TaMo7 (P4/mmm)

This crystal was derived from VMo7 (P4/mmm) by replacing V by Ta.

Method
r2SCAN: meta-GGA DFT, gave the structure
HSE06: hybrid DFT, relaxed for itself

Computing times, on virtual CPUs of a shared AMD EPYC server
Method | k-points | One run
r2SCAN | 8×8×6 | 48 s on 1 CPU
r2SCAN+SOC | 8×8×6 | 64 s on 2 CPUs
HISS+SOC | 7×7×5 | 6.5 min on 16 CPUs
HSE06 | 7×7×5 | 72 s on 4 CPUs
One run is the wall time to compute the 8-atom cell from scratch, at fixed geometry with those k-points, plus any analysis of its bands, orbitals and charges, which differs between methods.

The resistivity is only the part that phonons cause in a perfect, ordered crystal, by the Boltzmann equation with harmonic phonons and no thermal expansion. In tests, half of 74 compounds measured 1.1 to 2 times r2SCAN's value, or 1.2 to 2.1 times PBEsol's, in part from their defects. A quarter measured more, carbides often several times as much, and a few about a third less than was computed. Spin-orbit coupling is left out, and can matter with Ta: in tests with Ta, W, Re, Ir and Pt, leaving it out put the resistivity 4 to 36% low. The mean over directions is the inverse of the mean conductivity, and is near a polycrystal's value. HSE06 tends to make a metal's bands too wide and its moments too large, so a GGA is often nearer to measurement.

Properties
Method | Formation energy (eV/atom) | Volume per atom (Å³) | Resistivity from phonons at 300 K (mean over directions), in μΩ cm | Bulk modulus (GPa)
r2SCAN | −0.071 | 15.89 | 6.95 | n/a
HSE06 | −0.072 | 15.68 | n/a | 279

It has no band gap in r2SCAN, and the states at the Fermi level are mainly Mo d. It has none in HISS+SOC or HSE06 either.

Stability
At 0 K, r2SCAN finds no imaginary vibration in a supercell of 144 atoms, though the machine-learned potential SevenNet-0 finds it unstable, with imaginary vibration at the zone centre (down to 72i cm⁻¹).

Structure
data_TaMo7
_symmetry_space_group_name_H-M 'P4/mmm'
_symmetry_Int_Tables_number 123
_cell_length_a 4.476
_cell_length_b 4.476
_cell_length_c 6.346
_cell_angle_alpha 90
_cell_angle_beta 90
_cell_angle_gamma 90
loop_
_atom_site_label
_atom_site_fract_x
_atom_site_fract_y
_atom_site_fract_z
Ta1 0 0 0
Mo1 0 0 0.5
Mo2 0.5 0.5 0
Mo3 0.5 0.5 0.5
Mo4 0 0.5 0.2531